Relaxed structures: Si4C3Ge

One point defect at a time was put into Si4C3Ge: C-on-Si antisite (next to 3 C and 1 Ge); Si-on-Ge antisite. The perfect cell has 32 atoms. Its lattice was held, and the atoms relaxed.

Si4C3Ge (Pm), relaxed in r2SCAN (VASP):
{"group": "Pm", "cell": {"a": 5.415, "b": 3.223, "c": 5.756, "beta": 90.23}, "sites": [["C", "1a", 0.6216, 0, 0.6799], ["C", "1b", 0.1207, 0.5, 0.8318], ["C", "1b", 0.6274, 0.5, 0.1516], ["Ge", "1a", 0.1352, 0, 0.3431], ["Si", "1a", 0.5537, 0, 0.3314], ["Si", "1a", 0.9807, 0, 0.7045], ["Si", "1b", 0.4871, 0.5, 0.8352], ["Si", "1b", 0.9736, 0.5, 0.1225]]}

A neutral C-on-Si antisite (next to 3 C and 1 Ge) in Si4C3Ge (Pm), 32-atom cell, relaxed in r2SCAN (VASP) (doubtful: a reported test of magnetic order or of stability may not show what is said of it):
32
Lattice="-5.4039 0 -5.745 5.4269 0 -5.7664 5.4154 -6.4459 -0.0107" pbc="T T T"
C 3.403 -4.784 -10.561
Si 3.015 -3.109 -9.584
Ge 0.717 -2.946 -9.55
Ge 1.853 0 -8.931
C -1.962 0 -7.713
C 3.363 -3.176 -7.605
Si 5.301 -3.207 -7.454
Si -0.114 -3.239 -7.443
Si -0.012 0 -7.44
C 3.236 0 -7.335
Si 2.631 -4.86 -6.792
Si -2.784 -1.586 -6.781
C 0.625 -4.87 -6.746
C 6.064 -4.801 -6.675
C 0.649 -1.645 -6.664
Si 8.04 -4.792 -6.586
Si 2.625 -1.654 -6.576
Si 5.263 -1.217 -5.059
Si -0.153 -5.229 -5.049
C 3.379 -4.993 -5.046
Si 5.246 -4.75 -5.024
Si -0.17 -1.696 -5.013
C -2.036 -1.452 -5.035
C 3.392 -1.662 -4.806
C -2.614 0 -4.777
Ge 0.705 -3.5 -3.794
Si 3.003 -3.337 -3.829
Ge 0.638 0 -3.78
Si 2.924 0 -3.831
C 3.351 -3.269 -1.849
Si -0.243 0 -1.738
C 0.613 -1.576 -0.99

A neutral C-on-Si antisite (next to 3 C and 1 Ge) in Si4C3Ge (Pm), 32-atom cell, relaxed in PBEsol (VASP) (doubtful: a reported test of magnetic order or of stability may not show what is said of it):
32
Lattice="-5.392 0 -5.7699 5.4246 0 -5.8005 5.4083 -6.3817 -0.0153" pbc="T T T"
C 3.407 -4.726 -10.623
Si 3.039 -3.061 -9.639
Ge 0.734 -2.905 -9.582
Ge 1.836 0 -8.976
C -1.962 0 -7.752
C 3.364 -3.143 -7.652
Si -0.112 -3.207 -7.475
Si 5.296 -3.175 -7.49
Si -0.019 0 -7.475
C 3.236 0 -7.375
C 0.636 -4.823 -6.78
Si 2.629 -4.802 -6.847
Si -2.78 -1.579 -6.831
C 6.063 -4.753 -6.711
C 0.654 -1.628 -6.696
Si 8.03 -4.74 -6.627
Si 2.622 -1.642 -6.612
Si -0.147 -5.177 -5.079
C 3.366 -4.965 -5.081
Si 5.239 -4.695 -5.059
C -2.043 -1.416 -5.066
Si 5.261 -1.205 -5.095
Si -0.17 -1.687 -5.044
C 3.391 -1.656 -4.838
C -2.571 0 -4.768
Si 3.023 -3.32 -3.854
Si 2.932 0 -3.858
Ge 0.717 -3.477 -3.797
Ge 0.642 0 -3.79
C 3.348 -3.239 -1.867
Si -0.252 0 -1.745
C 0.619 -1.558 -0.995

A neutral Si-on-Ge antisite in Si4C3Ge (Pm), 32-atom cell, relaxed in r2SCAN (VASP):
32
Lattice="-5.4039 0 -5.745 5.4269 0 -5.7664 5.4154 -6.4459 -0.0107" pbc="T T T"
C 3.422 -4.835 -10.642
Si 3.018 -3.223 -9.609
Si 0.739 0 -9.547
C 3.383 -3.222 -7.604
C -2.032 0 -7.596
C 3.377 0 -7.605
Si -0.087 -3.226 -7.456
Si 5.329 -3.22 -7.466
Si -0.084 0 -7.478
C 0.668 -4.837 -6.721
Si 2.652 -4.835 -6.71
C 6.083 -4.835 -6.739
Si 8.069 -4.834 -6.719
Si -2.763 -1.611 -6.699
C 0.668 -1.611 -6.728
Si 2.653 -1.612 -6.709
Si 5.283 -4.835 -5.062
Si -0.133 -1.611 -5.051
Si 5.289 -1.59 -5.05
Si -0.126 -4.856 -5.039
C 3.405 -4.835 -4.888
C -2.01 -1.611 -4.878
C 3.41 -1.611 -4.886
Si 3.007 -3.223 -3.853
Si 3.006 0 -3.852
Ge 0.74 -3.226 -3.783
Ge 6.156 -3.22 -3.794
Si -2.436 0 -3.846
Ge 0.74 0 -3.783
C 3.372 -3.224 -1.849
Si -0.102 0 -1.702
C 0.656 -1.609 -0.966

A neutral Si-on-Ge antisite in Si4C3Ge (Pm), 32-atom cell, relaxed in PBEsol (VASP):
32
Lattice="-5.392 0 -5.7699 5.4246 0 -5.8005 5.4083 -6.3817 -0.0153" pbc="T T T"
C 3.417 -4.786 -10.713
Si 3.049 -3.191 -9.655
Si 0.752 0 -9.573
C 3.382 -3.191 -7.645
C -2.026 0 -7.63
C 3.376 0 -7.648
Si -0.093 -3.193 -7.479
Si 5.315 -3.189 -7.495
Si -0.09 0 -7.501
C 0.682 -4.788 -6.761
C 6.089 -4.787 -6.781
Si 8.06 -4.786 -6.761
C 0.681 -1.594 -6.766
Si 2.65 -4.787 -6.746
Si -2.758 -1.595 -6.731
Si 2.651 -1.596 -6.746
Si -0.136 -4.811 -5.093
Si 5.266 -4.788 -5.117
Si -0.143 -1.594 -5.102
Si 5.272 -1.57 -5.108
C 3.395 -4.788 -4.927
C -2.013 -1.594 -4.912
C 3.401 -1.596 -4.928
Si 3.033 -3.191 -3.87
Si -2.409 0 -3.858
Si 3.038 0 -3.868
Ge 0.751 -3.195 -3.783
Ge 6.159 -3.187 -3.798
Ge 0.756 0 -3.781
C 3.366 -3.191 -1.86
Si -0.114 0 -1.697
C 0.665 -1.594 -0.976
